Relaxed structures: Pd2CoNiSb8

Biaxial strain was applied to Pd2CoNiSb8 in the (001) plane. Positive strain is tensile. Indices refer to the conventional cell of the ordered crystal (P-1). The atoms and the rest of the lattice relaxed, so that the only stress is the imposed one.

Pd2CoNiSb8 (P-1), -0.75% biaxial strain in the (001) plane, relaxed in r2SCAN:
{"group": "P-1", "cell": {"a": 6.299, "b": 6.356, "c": 6.44, "alpha": 89.82, "beta": 88.73, "gamma": 89.8}, "sites": [["Co", "1a", 0, 0, 0], ["Ni", "1e", 0.5, 0.5, 0], ["Pd", "1f", 0.5, 0, 0.5], ["Pd", "1g", 0, 0.5, 0.5], ["Sb", "2i", 0.1114, 0.8765, 0.6445], ["Sb", "2i", 0.1334, 0.3634, 0.8809], ["Sb", "2i", 0.3615, 0.8711, 0.1218], ["Sb", "2i", 0.3845, 0.3766, 0.3589]]}

Pd2CoNiSb8 (P-1), -0.75% biaxial strain in the (001) plane, relaxed in PBEsol:
{"group": "P-1", "cell": {"a": 6.237, "b": 6.297, "c": 6.389, "alpha": 89.79, "beta": 88.65, "gamma": 89.89}, "sites": [["Co", "1a", 0, 0, 0], ["Ni", "1e", 0.5, 0.5, 0], ["Pd", "1f", 0.5, 0, 0.5], ["Pd", "1g", 0, 0.5, 0.5], ["Sb", "2i", 0.1126, 0.8755, 0.6463], ["Sb", "2i", 0.1353, 0.3621, 0.8791], ["Sb", "2i", 0.3597, 0.8694, 0.1236], ["Sb", "2i", 0.3835, 0.3753, 0.3573]]}

Pd2CoNiSb8 (P-1), -0.75% biaxial strain in the (001) plane, relaxed in HSE06:
{"group": "P-1", "cell": {"a": 6.243, "b": 6.329, "c": 6.405, "alpha": 89.89, "beta": 88.71, "gamma": 89.66}, "sites": [["Co", "1a", 0, 0, 0], ["Ni", "1e", 0.5, 0.5, 0], ["Pd", "1f", 0.5, 0, 0.5], ["Pd", "1g", 0, 0.5, 0.5], ["Sb", "2i", 0.1097, 0.8747, 0.6441], ["Sb", "2i", 0.133, 0.3635, 0.8799], ["Sb", "2i", 0.3625, 0.8715, 0.1228], ["Sb", "2i", 0.3862, 0.3757, 0.3579]]}

Pd2CoNiSb8 (P-1), +0.75% biaxial strain in the (001) plane, relaxed in r2SCAN:
{"group": "P-1", "cell": {"a": 6.38, "b": 6.394, "c": 6.452, "alpha": 89.8, "beta": 89.8, "gamma": 88.39}, "sites": [["Co", "1a", 0, 0, 0], ["Ni", "1g", 0, 0.5, 0.5], ["Pd", "1e", 0.5, 0.5, 0], ["Pd", "1f", 0.5, 0, 0.5], ["Sb", "2i", 0.1163, 0.8659, 0.6379], ["Sb", "2i", 0.1192, 0.3604, 0.8704], ["Sb", "2i", 0.3591, 0.8875, 0.1254], ["Sb", "2i", 0.3628, 0.3834, 0.3747]]}

Pd2CoNiSb8 (P-1), +0.75% biaxial strain in the (001) plane, relaxed in PBEsol:
{"group": "P-1", "cell": {"a": 6.322, "b": 6.331, "c": 6.392, "alpha": 89.89, "beta": 89.77, "gamma": 88.3}, "sites": [["Co", "1a", 0, 0, 0], ["Ni", "1g", 0, 0.5, 0.5], ["Pd", "1e", 0.5, 0.5, 0], ["Pd", "1f", 0.5, 0, 0.5], ["Sb", "2i", 0.1178, 0.8638, 0.6396], ["Sb", "2i", 0.1208, 0.3583, 0.8683], ["Sb", "2i", 0.3577, 0.8861, 0.1266], ["Sb", "2i", 0.3616, 0.3822, 0.3732]]}

Pd2CoNiSb8 (P-1), +0.75% biaxial strain in the (001) plane, relaxed in HSE06:
{"group": "P-1", "cell": {"a": 6.337, "b": 6.346, "c": 6.425, "alpha": 89.9, "beta": 89.66, "gamma": 88.23}, "sites": [["Co", "1a", 0, 0, 0], ["Ni", "1f", 0.5, 0, 0.5], ["Pd", "1e", 0.5, 0.5, 0], ["Pd", "1g", 0, 0.5, 0.5], ["Sb", "2i", 0.1108, 0.6403, 0.8728], ["Sb", "2i", 0.1339, 0.8824, 0.3625], ["Sb", "2i", 0.3612, 0.1202, 0.8706], ["Sb", "2i", 0.3852, 0.362, 0.3735]]}

Pd2CoNiSb8 (P-1), +1.5% biaxial strain in the (001) plane, relaxed in r2SCAN:
{"group": "P-1", "cell": {"a": 6.339, "b": 6.442, "c": 6.5, "alpha": 89.8, "beta": 89.76, "gamma": 88.25}, "sites": [["Co", "1a", 0, 0, 0], ["Ni", "1g", 0, 0.5, 0.5], ["Pd", "1e", 0.5, 0.5, 0], ["Pd", "1f", 0.5, 0, 0.5], ["Sb", "2i", 0.1138, 0.8653, 0.6389], ["Sb", "2i", 0.117, 0.3595, 0.8697], ["Sb", "2i", 0.3617, 0.8861, 0.1264], ["Sb", "2i", 0.3657, 0.3822, 0.3735]]}

Pd2CoNiSb8 (P-1), +1.5% biaxial strain in the (001) plane, relaxed in PBEsol:
{"group": "P-1", "cell": {"a": 6.275, "b": 6.378, "c": 6.439, "alpha": 89.89, "beta": 89.75, "gamma": 88.14}, "sites": [["Co", "1a", 0, 0, 0], ["Ni", "1g", 0, 0.5, 0.5], ["Pd", "1e", 0.5, 0.5, 0], ["Pd", "1f", 0.5, 0, 0.5], ["Sb", "2i", 0.1151, 0.8629, 0.6408], ["Sb", "2i", 0.1183, 0.3571, 0.8673], ["Sb", "2i", 0.3607, 0.8845, 0.1278], ["Sb", "2i", 0.3647, 0.3808, 0.3719]]}

Pd2CoNiSb8 (P-1), +1.5% biaxial strain in the (001) plane, relaxed in r2SCAN+rVV10:
{"group": "P-1", "cell": {"a": 6.311, "b": 6.413, "c": 6.472, "alpha": 89.81, "beta": 89.76, "gamma": 88.26}, "sites": [["Co", "1a", 0, 0, 0], ["Ni", "1g", 0, 0.5, 0.5], ["Pd", "1e", 0.5, 0.5, 0], ["Pd", "1f", 0.5, 0, 0.5], ["Sb", "2i", 0.1142, 0.8649, 0.6391], ["Sb", "2i", 0.1172, 0.3593, 0.8691], ["Sb", "2i", 0.3617, 0.8856, 0.1265], ["Sb", "2i", 0.3656, 0.3819, 0.3733]]}

Pd2CoNiSb8 (P-1), +1.5% biaxial strain in the (001) plane, relaxed in HSE06:
{"group": "P-1", "cell": {"a": 6.305, "b": 6.384, "c": 6.473, "alpha": 89.66, "beta": 89.88, "gamma": 87.98}, "sites": [["Co", "1a", 0, 0, 0], ["Ni", "1g", 0, 0.5, 0.5], ["Pd", "1e", 0.5, 0.5, 0], ["Pd", "1f", 0.5, 0, 0.5], ["Sb", "2i", 0.1152, 0.8652, 0.6383], ["Sb", "2i", 0.118, 0.3603, 0.8699], ["Sb", "2i", 0.3626, 0.8878, 0.1282], ["Sb", "2i", 0.3653, 0.3839, 0.3722]]}

Pd2CoNiSb8 (P-1), +1.5% biaxial strain in the (001) plane, other dimensions held, relaxed in r2SCAN:
{"group": "P-1", "cell": {"a": 6.411, "b": 6.442, "c": 6.5, "alpha": 89.8, "beta": 89.82, "gamma": 88.54}, "sites": [["Co", "1a", 0, 0, 0], ["Ni", "1g", 0, 0.5, 0.5], ["Pd", "1e", 0.5, 0.5, 0], ["Pd", "1f", 0.5, 0, 0.5], ["Sb", "2i", 0.1156, 0.8666, 0.6379], ["Sb", "2i", 0.1186, 0.3607, 0.8709], ["Sb", "2i", 0.3596, 0.8874, 0.1252], ["Sb", "2i", 0.3634, 0.3831, 0.3748]]}

Pd2CoNiSb8 (P-1), +1.5% biaxial strain in the (001) plane, other dimensions held, relaxed in PBEsol:
{"group": "P-1", "cell": {"a": 6.357, "b": 6.378, "c": 6.439, "alpha": 89.89, "beta": 89.77, "gamma": 88.45}, "sites": [["Co", "1a", 0, 0, 0], ["Ni", "1g", 0, 0.5, 0.5], ["Pd", "1e", 0.5, 0.5, 0], ["Pd", "1f", 0.5, 0, 0.5], ["Sb", "2i", 0.1171, 0.8644, 0.6396], ["Sb", "2i", 0.1204, 0.3586, 0.8687], ["Sb", "2i", 0.3579, 0.8861, 0.1265], ["Sb", "2i", 0.362, 0.3819, 0.3732]]}

Pd2CoNiSb8 (P-1), +1.5% biaxial strain in the (001) plane, other dimensions held, relaxed in HSE06:
{"group": "P-1", "cell": {"a": 6.377, "b": 6.384, "c": 6.473, "alpha": 89.66, "beta": 89.9, "gamma": 88.44}, "sites": [["Co", "1a", 0, 0, 0], ["Ni", "1g", 0, 0.5, 0.5], ["Pd", "1e", 0.5, 0.5, 0], ["Pd", "1f", 0.5, 0, 0.5], ["Sb", "2i", 0.1168, 0.8668, 0.6374], ["Sb", "2i", 0.1197, 0.3618, 0.8711], ["Sb", "2i", 0.3602, 0.8891, 0.1272], ["Sb", "2i", 0.3626, 0.3848, 0.3735]]}
